Relaxed structures: Yb2Ni12As7

The amount of Co in Yb2Ni12As7 was varied, by putting it in place of one Ni atom (9-fold site) in cells of 42 and 21 atoms. In each cell the atoms and the lattice relaxed.

Yb2Ni12As7 (P-6), relaxed in r2SCAN (our DFT code):
{"group": "P-6", "cell": {"a": 9.311, "c": 3.772}, "sites": [["As", "1e", "2/3", "1/3", 0], ["As", "3j", 0.0745, 0.6231, 0], ["As", "3k", 0.2589, 0.0364, 0.5], ["Ni", "3j", 0.1012, 0.3886, 0], ["Ni", "3j", 0.3879, 0.2084, 0], ["Ni", "3k", 0.0438, 0.7586, 0.5], ["Ni", "3k", 0.5503, 0.1229, 0.5], ["Yb", "1a", 0, 0, 0], ["Yb", "1d", "1/3", "2/3", 0.5]]}

Yb2Ni12As7 (P-6), relaxed in PBEsol (our DFT code):
{"group": "P-6", "cell": {"a": 9.254, "c": 3.748}, "sites": [["As", "1e", "2/3", "1/3", 0], ["As", "3j", 0.073, 0.6193, 0], ["As", "3k", 0.2574, 0.0357, 0.5], ["Ni", "3j", 0.1033, 0.3871, 0], ["Ni", "3j", 0.3869, 0.2072, 0], ["Ni", "3k", 0.0434, 0.7573, 0.5], ["Ni", "3k", 0.5504, 0.1237, 0.5], ["Yb", "1a", 0, 0, 0], ["Yb", "1d", "1/3", "2/3", 0.5]]}

Yb2Ni12As7 (P-6), relaxed in BEEF-vdW (VASP):
{"group": "P-6", "cell": {"a": 9.421, "c": 3.84}, "sites": [["As", "1e", "2/3", "1/3", 0], ["As", "3j", 0.0714, 0.6193, 0], ["As", "3k", 0.26, 0.0348, 0.5], ["Ni", "3j", 0.1051, 0.3881, 0], ["Ni", "3j", 0.3855, 0.2055, 0], ["Ni", "3k", 0.0425, 0.758, 0.5], ["Ni", "3k", 0.5529, 0.1246, 0.5], ["Yb", "1a", 0, 0, 0], ["Yb", "1d", "1/3", "2/3", 0.5]]}

Yb2Ni12As7 (P-6), relaxed in HSE06 (our DFT code):
{"group": "P-6", "cell": {"a": 9.313, "c": 3.766}, "sites": [["As", "1e", "2/3", "1/3", 0], ["As", "3j", 0.0701, 0.6211, 0], ["As", "3k", 0.2627, 0.0352, 0.5], ["Ni", "3j", 0.103, 0.3885, 0], ["Ni", "3j", 0.3884, 0.2063, 0], ["Ni", "3k", 0.0425, 0.7592, 0.5], ["Ni", "3k", 0.5531, 0.1224, 0.5], ["Yb", "1a", 0, 0, 0], ["Yb", "1d", "1/3", "2/3", 0.5]]}

Co substituting for Ni (9-fold site) in Yb2Ni12As7 (P-6), 8.33% Co, relaxed in r2SCAN (our DFT code):
21
Lattice="0 0 3.7584 9.3013 -0.0079 0 -4.6576 8.0784 0" pbc="T T T"
Yb 9.297 -0.003 0
Ni 6.527 1.434 0
Ni 2.629 1.689 0
As 4.649 2.676 0
Ni -0.877 3.155 0
As 1.406 3.656 0
Ni 4.788 4.934 0
As -2.214 5.053 0
Ni 2.378 5.759 0
Ni -1.524 7.261 0
As 0.79 7.463 0
As 2.219 0.275 1.879
Ni 4.53 0.978 1.879
As 7.93 1.788 1.879
Ni 0.922 2.304 1.879
Ni 6.149 3.413 1.879
Ni 3.253 3.652 1.879
Yb -0.007 5.381 1.879
As 3.812 5.994 1.879
Co -3.117 6.122 1.879
Ni 2.199 7.712 1.879

Co substituting for Ni (9-fold site) in Yb2Ni12As7 (P-6), 8.33% Co, relaxed in PBEsol (our DFT code):
21
Lattice="0 0 3.7307 9.2498 -0.0044 0 -4.6287 8.0294 0" pbc="T T T"
Yb -0.002 0.003 0
Ni 6.5 1.432 0
Ni 2.612 1.671 0
As 4.623 2.662 0
Ni -0.85 3.127 0
As 1.419 3.65 0
Ni 4.755 4.909 0
As -2.197 5 0
Ni 2.363 5.747 0
Ni -1.527 7.207 0
As 0.766 7.431 0
As 2.196 0.27 1.865
Ni 4.505 0.975 1.865
As 7.896 1.771 1.865
Ni 0.921 2.296 1.865
Ni 6.123 3.4 1.865
Ni 3.232 3.632 1.865
Yb -0.005 5.351 1.865
As 3.795 5.97 1.865
Co -3.098 6.077 1.865
Ni 2.183 7.67 1.865

Co substituting for Ni (9-fold site) in Yb2Ni12As7 (P-6), 8.33% Co, relaxed in BEEF-vdW (VASP):
21
Lattice="0 0 3.8207 9.4087 -0.0047 0 -4.7084 8.1771 0" pbc="T T T"
Yb 9.403 0 0
Ni 6.626 1.459 0
Ni 2.65 1.684 0
As 4.701 2.708 0
Ni -0.854 3.194 0
As 1.453 3.704 0
Ni 4.828 5.009 0
As -2.25 5.096 0
Ni 2.393 5.859 0
Ni -1.551 7.326 0
As 0.788 7.58 0
As 2.256 0.261 1.91
Ni 4.599 0.998 1.91
As 8.023 1.835 1.91
Ni 0.939 2.327 1.91
Ni 6.207 3.473 1.91
Ni 3.285 3.682 1.91
Yb -0.002 5.45 1.91
As 3.846 6.062 1.91
Co -3.161 6.191 1.91
Ni 2.232 7.82 1.91

Co substituting for Ni (9-fold site) in Yb2Ni12As7 (P-6), 8.33% Co, relaxed in HSE06 (our DFT code):
21
Lattice="0 0 3.7508 9.2898 -0.025 0 -4.6666 8.0866 0" pbc="T T T"
Yb -0.002 0.004 0
Ni 6.524 1.43 0
Ni 2.644 1.681 0
As 4.653 2.662 0
Ni -0.867 3.153 0
As 1.428 3.642 0
Ni 4.752 4.925 0
As -2.254 5.04 0
Ni 2.353 5.772 0
Ni -1.571 7.243 0
As 0.77 7.486 0
As 2.243 0.26 1.875
Ni 4.539 0.958 1.875
As 7.912 1.804 1.875
Ni 0.928 2.296 1.875
Ni 6.145 3.417 1.875
Ni 3.251 3.644 1.875
Yb -0.025 5.379 1.875
As 3.77 5.972 1.875
Co -3.147 6.131 1.875
Ni 2.186 7.718 1.875
